Tetragonal Rb2SrV2O7 from first principles

The starting structure is that of K2SrTa2O7 (I4/mmm), with Ta replaced by V, and K replaced by Rb.

VASP relaxed the atoms and the lattice in PBE+U, with PBE PAW potentials (O, V_pv, Rb_sv, Sr_sv), a 520 eV cutoff, Gaussian smearing of 0.05 eV, U = 3.25 eV on V d and 6×6×6 k-points along the computed cell's own vectors. r2SCAN was run once at that geometry, with no U, from the same starting spins. The spins are collinear and spin–orbit coupling is left out, so no moment has an orbital part. An atom's moment is the part within a sphere round it, so the atoms' moments needn't add up to the cell's.

Computing times, on virtual CPUs of a shared server
Method | k-points | Work | Runs | Total CPU time
PBE+U (VASP) | 6×6×6 | 1 cell of 12 atoms, relaxed | 6 | 2.8 h
r2SCAN (VASP) | 6×6×6 | 1 cell of 12 atoms, fixed geometry | 1 | 22 min
A total includes any relaxation, mostly from another method's geometry, and further runs for band edges, spin states, other properties or references, whose cells and meshes can differ.

A machine-learned potential finds that the relaxed structure, once disturbed, distorts and gains about 77 meV per atom or more. The PBE+U formation energy is against the pure elements, each relaxed by the same method but with no U on V. It includes the fitted corrections of Wang et al. (2021) that the Materials Project uses: −0.687 eV for each O and −1.700 eV for each V. In a test on known compounds, such values lay typically 0.05 eV per atom from measured enthalpies, and over 0.18 in one case of ten. It doesn't show whether the crystal is stable against other compounds.

The crystal is tetragonal, I4/mmm (No. 139), with a = 3.891 Å, c = 22.329 Å. These and the sites are of the conventional cell, and the computed one has 12 atoms.

Element | Site | Position | Spin moment in PBE+U (μB) | Spin moment in r2SCAN (μB)
O | 2b | 0, 0, 1/2 | 0.00 | 0.00
O | 4e | 0, 0, 0.3313 | 0.00 | 0.00
O | 8g | 0, 1/2, 0.0839 | 0.00 | 0.00
V | 4e | 0, 0, 0.4097 | 0.00 | 0.00
Rb | 4e | 0, 0, 0.1867 | 0.00 | 0.00
Sr | 2a | 0, 0, 0 | 0.00 | 0.00

Property | Method and value
Net spin moment of the 12-atom cell | PBE+U gives 0.00 μB, r2SCAN gives 0.01 μB
Formation energy | PBE+U gives −2.462 eV/atom
Volume | PBE+U gives 14.09 Å³ per atom

In PBE+U the state given has no atom with a moment of 0.1 μB or more, and a gap at the computed k-points. Its spins started with sizes of 3 μB on V. The crystal was first relaxed from a start with parallel spins, and two other patterns of signs were then tried at that geometry. Both ended with much the same moments as the first. An order that wasn't tried may lie lower. The relaxation kept the symmetry of the atoms and their starting spins. Any distortions of under 0.02 Å were then averaged out.